Relaxed structures: ReAuGa2

Superlattices of ReAuGa2 and FeAuGa2 were built with (100) interfaces. Each has n planes of Re and then n of Fe, and n was varied. Indices refer to the conventional cell of the ordered crystal (Pmma). Each stands free: its atoms and lattice relaxed, so the two kinds of layer share one in-plane lattice. The two pure crystals are given unstrained, in the same structure.

ReAuGa2 (Pmma), relaxed in r2SCAN (doubtful: it relaxed to a cell whose proportions differ from the given one's by over 8%):
{"group": "Pmma", "cell": {"a": 6.484, "b": 2.888, "c": 6.848}, "sites": [["Au", "2f", 0.25, 0.5, 0.5411], ["Ga", "4j", 0.055, 0.5, 0.2069], ["Re", "2e", 0.25, 0, 0.9276]]}

FeReAu2Ga4 (Pmm2), 1 + 1 superlattice, spin-polarized, relaxed in r2SCAN (doubtful):
{"group": "Pmm2", "cell": {"a": 2.796, "b": 6.673, "c": 6.769}, "sites": [["Au", "1c", 0.5, 0, 0.5453], ["Au", "1d", 0.5, 0.5, 0.4598], ["Fe", "1a", 0, 0, 0.9213], ["Ga", "2h", 0.5, 0.1898, 0.2036], ["Ga", "2h", 0.5, 0.3043, 0.7929], ["Re", "1b", 0, 0.5, 0.0807]]}

FeReAu2Ga4 (P2/m), 2 + 2 superlattice, spin-polarized, relaxed in r2SCAN (doubtful):
{"group": "P2/m", "cell": {"a": 6.775, "b": 2.8, "c": 13.314, "beta": 90.2}, "sites": [["Au", "2n", 0.4473, 0.5, 0.6257], ["Au", "2n", 0.465, 0.5, 0.1242], ["Fe", "2m", 0.0748, 0, 0.6194], ["Ga", "2n", 0.1989, 0.5, 0.7755], ["Ga", "2n", 0.203, 0.5, 0.9707], ["Ga", "2n", 0.2076, 0.5, 0.4714], ["Ga", "2n", 0.2125, 0.5, 0.2824], ["Re", "2m", 0.0863, 0, 0.129]]}

FeAuGa2 (Pmma), spin-polarized, relaxed in r2SCAN (doubtful):
{"group": "Pmma", "cell": {"a": 6.527, "b": 2.819, "c": 6.743}, "sites": [["Au", "2f", 0.25, 0.5, 0.5484], ["Fe", "2e", 0.25, 0, 0.9286], ["Ga", "4j", 0.0548, 0.5, 0.2039]]}
